Relaxed structures: Mg5PdCu4

Films of Mg5PdCu4 with (110) faces were cut to different thicknesses. Each has the bulk's composition, and bare surfaces. The in-plane lattice was held at the bulk's, and all atoms relaxed.

Mg5PdCu4 (P4/mmm), relaxed in PBEsol:
{"group": "P4/mmm", "cell": {"a": 3.119, "c": 15.6}, "sites": [["Cu", "2h", 0.5, 0.5, 0.0997], ["Cu", "2h", 0.5, 0.5, 0.2982], ["Mg", "1a", 0, 0, 0], ["Mg", "2g", 0, 0, 0.1991], ["Mg", "2g", 0, 0, 0.3989], ["Pd", "1d", 0.5, 0.5, 0.5]]}

The (110) surface of Mg5PdCu4 (P4/mmm), 4.4 Å film, relaxed in r2SCAN:
20
Lattice="15.6643 0 0 0 4.4228 0 0 0 15.2054" pbc="T T F"
Mg 0 2.211 5.991
Mg 6.364 2.211 6.147
Mg 9.301 2.211 6.147
Mg 3.132 2.211 6.457
Mg 12.532 2.211 6.457
Pd 7.832 0 6.705
Cu 1.288 0 6.898
Cu 4.967 0 6.906
Cu 10.697 0 6.906
Cu 14.377 0 6.898
Cu 1.288 2.211 8.308
Cu 4.967 2.211 8.3
Cu 10.697 2.211 8.3
Cu 14.377 2.211 8.308
Pd 7.832 2.211 8.5
Mg 3.132 0 8.749
Mg 12.532 0 8.749
Mg 6.364 0 9.059
Mg 9.301 0 9.059
Mg 0 0 9.214

The (110) surface of Mg5PdCu4 (P4/mmm), 4.4 Å film, relaxed in PBEsol:
20
Lattice="15.6003 0 0 0 4.4104 0 0 0 15.2054" pbc="T T F"
Mg 0 2.205 5.986
Mg 6.341 2.205 6.124
Mg 9.259 2.205 6.124
Mg 3.132 2.205 6.454
Mg 12.468 2.205 6.454
Pd 7.8 0 6.72
Cu 1.284 0 6.908
Cu 4.974 0 6.91
Cu 10.627 0 6.91
Cu 14.316 0 6.908
Cu 1.284 2.205 8.297
Cu 4.974 2.205 8.296
Cu 10.627 2.205 8.296
Cu 14.316 2.205 8.297
Pd 7.8 2.205 8.486
Mg 3.132 0 8.751
Mg 12.468 0 8.751
Mg 6.341 0 9.082
Mg 9.259 0 9.082
Mg 0 0 9.219

The (110) surface of Mg5PdCu4 (P4/mmm), 6.6 Å film, relaxed in r2SCAN:
30
Lattice="15.6643 0 0 0 4.4228 0 0 0 17.4108" pbc="T T F"
Mg 0 2.211 6.443
Mg 3.13 2.211 6.447
Mg 6.279 2.211 6.402
Mg 9.385 2.211 6.402
Mg 12.534 2.211 6.447
Pd 7.832 0 6.599
Cu 1.587 0 6.679
Cu 4.717 0 6.671
Cu 10.948 0 6.671
Cu 14.077 0 6.679
Mg 0 0 8.705
Mg 3.144 0 8.705
Mg 6.298 0 8.705
Mg 9.366 0 8.705
Mg 12.52 0 8.705
Cu 1.562 2.211 8.705
Cu 4.721 2.211 8.705
Pd 7.832 2.211 8.705
Cu 10.943 2.211 8.705
Cu 14.102 2.211 8.705
Cu 1.587 0 10.732
Cu 4.717 0 10.74
Cu 10.948 0 10.74
Cu 14.077 0 10.732
Pd 7.832 0 10.812
Mg 0 2.211 10.967
Mg 3.13 2.211 10.964
Mg 6.279 2.211 11.009
Mg 9.385 2.211 11.009
Mg 12.534 2.211 10.964

The (110) surface of Mg5PdCu4 (P4/mmm), 6.6 Å film, relaxed in PBEsol:
30
Lattice="15.6003 0 0 0 4.4104 0 0 0 17.4108" pbc="T T F"
Mg 0 2.205 6.427
Mg 3.113 2.205 6.44
Mg 6.252 2.205 6.401
Mg 9.348 2.205 6.401
Mg 12.487 2.205 6.44
Pd 7.8 0 6.617
Cu 1.575 0 6.669
Cu 4.693 0 6.668
Cu 10.907 0 6.668
Cu 14.025 0 6.669
Mg 0 0 8.705
Mg 3.124 0 8.705
Mg 6.261 0 8.705
Mg 9.339 0 8.705
Mg 12.476 0 8.705
Cu 1.547 2.205 8.705
Cu 4.694 2.205 8.705
Pd 7.8 2.205 8.705
Cu 10.906 2.205 8.705
Cu 14.053 2.205 8.705
Cu 1.575 0 10.741
Cu 4.693 0 10.743
Cu 10.907 0 10.743
Cu 14.025 0 10.741
Pd 7.8 0 10.794
Mg 0 2.205 10.984
Mg 3.113 2.205 10.971
Mg 6.252 2.205 11.01
Mg 9.348 2.205 11.01
Mg 12.487 2.205 10.971

The (110) surface of Mg5PdCu4 (P4/mmm), 8.8 Å film, relaxed in r2SCAN:
40
Lattice="15.6643 0 0 0 4.4228 0 0 0 19.6163" pbc="T T F"
Mg 0 2.211 6.121
Mg 3.101 2.211 6.273
Mg 6.291 2.211 6.34
Mg 9.373 2.211 6.34
Mg 12.563 2.211 6.273
Cu 1.447 0 6.728
Pd 7.832 0 6.696
Cu 14.217 0 6.728
Cu 4.671 0 6.768
Cu 10.993 0 6.768
Cu 1.471 2.211 8.345
Cu 14.193 2.211 8.345
Cu 4.614 2.211 8.432
Cu 11.05 2.211 8.432
Pd 7.832 2.211 8.65
Mg 3.052 0 8.832
Mg 6.232 0 8.809
Mg 9.432 0 8.809
Mg 12.612 0 8.832
Mg 0 0 8.88
Mg 0 2.211 10.736
Mg 3.052 2.211 10.784
Mg 6.232 2.211 10.807
Mg 9.432 2.211 10.807
Mg 12.612 2.211 10.784
Pd 7.832 0 10.966
Cu 4.614 0 11.184
Cu 11.05 0 11.184
Cu 1.471 0 11.272
Cu 14.193 0 11.272
Cu 4.671 2.211 12.848
Cu 10.993 2.211 12.848
Cu 1.447 2.211 12.888
Pd 7.832 2.211 12.921
Cu 14.217 2.211 12.888
Mg 3.101 0 13.344
Mg 6.291 0 13.276
Mg 9.373 0 13.276
Mg 12.563 0 13.344
Mg 0 0 13.495

The (110) surface of Mg5PdCu4 (P4/mmm), 8.8 Å film, relaxed in PBEsol:
40
Lattice="15.6003 0 0 0 4.4104 0 0 0 19.6163" pbc="T T F"
Mg 0 2.205 6.091
Mg 3.085 2.205 6.255
Mg 6.268 2.205 6.334
Mg 9.333 2.205 6.334
Mg 12.515 2.205 6.255
Cu 1.426 0 6.739
Pd 7.8 0 6.72
Cu 14.175 0 6.739
Cu 4.657 0 6.779
Cu 10.943 0 6.779
Cu 1.455 2.205 8.323
Cu 14.145 2.205 8.323
Cu 4.587 2.205 8.411
Cu 11.013 2.205 8.411
Pd 7.8 2.205 8.647
Mg 3.034 0 8.838
Mg 6.199 0 8.822
Mg 9.401 0 8.822
Mg 12.566 0 8.838
Mg 0 0 8.895
Mg 0 2.205 10.722
Mg 3.034 2.205 10.779
Mg 6.199 2.205 10.794
Mg 9.401 2.205 10.794
Mg 12.566 2.205 10.779
Pd 7.8 0 10.97
Cu 4.587 0 11.205
Cu 11.013 0 11.205
Cu 1.455 0 11.293
Cu 14.145 0 11.293
Cu 4.657 2.205 12.837
Cu 10.943 2.205 12.837
Cu 1.426 2.205 12.877
Pd 7.8 2.205 12.896
Cu 14.175 2.205 12.877
Mg 6.268 0 13.282
Mg 9.333 0 13.282
Mg 3.085 0 13.361
Mg 12.515 0 13.361
Mg 0 0 13.525
